Relaxed structures: CuGeP2

Films of CuGeP2 with (110) faces were cut to different thicknesses. Each has the bulk's composition, and bare surfaces. Indices refer to the conventional cell of the ordered crystal (I-42d). The in-plane lattice was held at the bulk's, and all atoms relaxed.

CuGeP2 (I-42d), relaxed in r2SCAN+D3(BJ):
{"group": "I-42d", "cell": {"a": 5.29, "c": 10.451}, "sites": [["Cu", "4a", 0, 0, 0], ["Ge", "4b", 0, 0, 0.5], ["P", "8d", 0.2347, 0.75, 0.125]]}

The (110) surface of CuGeP2 (I-42d), 3.7 Å film, relaxed in r2SCAN:
8
Lattice="6.459 0.014 0 -2.0895 6.1117 0 0 0 15.0081" pbc="T T F"
P 3.433 2.198 6.391
P -0.899 5.197 6.365
Ge 3.056 0.174 7.233
Cu 5.287 3.158 7.211
Ge 6.286 0.181 7.775
Cu 2.057 3.151 7.797
P 0.203 2.191 8.618
P 2.33 5.204 8.643

The (110) surface of CuGeP2 (I-42d), 3.7 Å film, relaxed in PBEsol:
8
Lattice="6.4446 -0.0009 0 -2.099 6.0932 0 0 0 15.0081" pbc="T T F"
P -0.915 5.164 6.34
P 3.436 2.191 6.392
Cu 5.274 3.139 7.224
Ge 3.032 0.168 7.261
Ge 6.254 0.168 7.747
Cu 2.052 3.139 7.784
P 0.214 2.191 8.616
P 2.308 5.163 8.668

The (110) surface of CuGeP2 (I-42d), 3.7 Å film, relaxed in r2SCAN+D3(BJ):
8
Lattice="6.4266 0.0107 0 -2.0821 6.0799 0 0 0 15.0081" pbc="T T F"
P -0.912 5.172 6.347
P 3.416 2.189 6.363
Ge 3.042 0.17 7.22
Cu 5.27 3.134 7.213
Ge 6.255 0.175 7.788
Cu 2.057 3.128 7.795
P 0.203 2.184 8.645
P 2.301 5.177 8.661

The (110) surface of CuGeP2 (I-42d), 5.6 Å film, relaxed in r2SCAN:
12
Lattice="6.459 0.014 0 -2.0895 6.1117 0 0 0 16.8792" pbc="T T F"
P 3.523 2.53 6.447
P -0.965 5.568 6.377
Cu -0.918 3.377 6.927
Ge 3.129 0.4 7.022
P 0.217 2.245 8.449
Cu 2.395 2.913 8.44
P 2.318 5.189 8.43
Ge -1.969 6.025 8.44
Ge 5.01 3.037 9.857
Cu 0.877 5.894 9.952
P 3.124 1.971 10.433
P -1.21 5.226 10.502

The (110) surface of CuGeP2 (I-42d), 5.6 Å film, relaxed in PBEsol:
12
Lattice="6.4446 -0.0009 0 -2.099 6.0932 0 0 0 16.8792" pbc="T T F"
P -0.973 5.567 6.372
P 3.534 2.554 6.462
Cu -0.913 3.406 6.97
Ge 3.118 0.419 7.085
P 0.243 2.24 8.435
Cu 2.41 2.877 8.44
P 2.306 5.134 8.444
Ge -1.971 6.002 8.44
Ge 4.964 3.007 9.795
Cu 0.828 5.847 9.909
P 3.081 1.919 10.417
P -1.234 5.2 10.508

The (110) surface of CuGeP2 (I-42d), 5.6 Å film, relaxed in r2SCAN+D3(BJ):
12
Lattice="6.4266 0.0107 0 -2.0821 6.0799 0 0 0 16.8792" pbc="T T F"
P 3.498 2.528 6.434
P -0.97 5.546 6.367
Cu -0.906 3.362 6.923
Ge 3.123 0.397 7.005
P 0.214 2.233 8.449
Cu 2.389 2.891 8.44
P 2.303 5.162 8.43
Ge -1.953 5.988 8.44
Ge 4.986 3.009 9.874
Cu 0.871 5.852 9.956
P 3.093 1.96 10.445
P -1.216 5.202 10.513

The (110) surface of CuGeP2 (I-42d), 7.5 Å film, relaxed in r2SCAN:
16
Lattice="6.459 0.014 0 -2.0895 6.1117 0 0 0 18.7503" pbc="T T F"
P -1.09 5.56 6.359
P 3.594 2.311 6.53
Cu -1.013 3.394 6.904
Ge 3.03 0.239 7.076
Cu 2.232 2.76 8.278
P 0.013 2.217 8.449
Ge 4.284 6.015 8.378
P 2.154 5.057 8.509
P 3.199 2.001 10.241
P -1.032 5.273 10.301
Ge 5.329 2.959 10.372
Cu 1.187 5.816 10.472
Ge 1.985 3.295 11.675
Cu 0.032 0.338 11.847
P 2.549 5.367 12.22
P -0.045 2.504 12.391

The (110) surface of CuGeP2 (I-42d), 7.5 Å film, relaxed in PBEsol:
16
Lattice="6.4446 -0.0009 0 -2.099 6.0932 0 0 0 18.7503" pbc="T T F"
P -1.11 5.556 6.344
P 3.618 2.326 6.559
Cu -0.981 3.425 6.952
Ge 3.002 0.261 7.128
Cu 2.216 2.716 8.278
Ge 4.244 5.953 8.373
P 0.011 2.189 8.462
P 2.111 4.992 8.528
P 3.161 1.946 10.223
P -1.038 5.235 10.288
Ge 5.294 2.906 10.377
Cu 1.166 5.763 10.472
Ge 1.952 3.307 11.622
Cu 0.068 0.378 11.799
P 2.568 5.373 12.192
P -0.061 2.509 12.407

The (110) surface of CuGeP2 (I-42d), 7.5 Å film, relaxed in r2SCAN+D3(BJ):
16
Lattice="6.4266 0.0107 0 -2.0821 6.0799 0 0 0 18.7503" pbc="T T F"
P -1.095 5.537 6.346
P 3.577 2.312 6.524
Cu -0.987 3.38 6.915
Ge 3.015 0.242 7.07
Cu 2.216 2.745 8.275
Ge 4.259 5.964 8.373
P 0.011 2.191 8.459
P 2.129 5.027 8.516
P 3.17 1.987 10.235
P -1.03 5.231 10.291
Ge 5.3 2.924 10.377
Cu 1.175 5.784 10.476
Ge 1.974 3.282 11.68
Cu 0.054 0.34 11.836
P 2.535 5.352 12.226
P -0.054 2.497 12.404
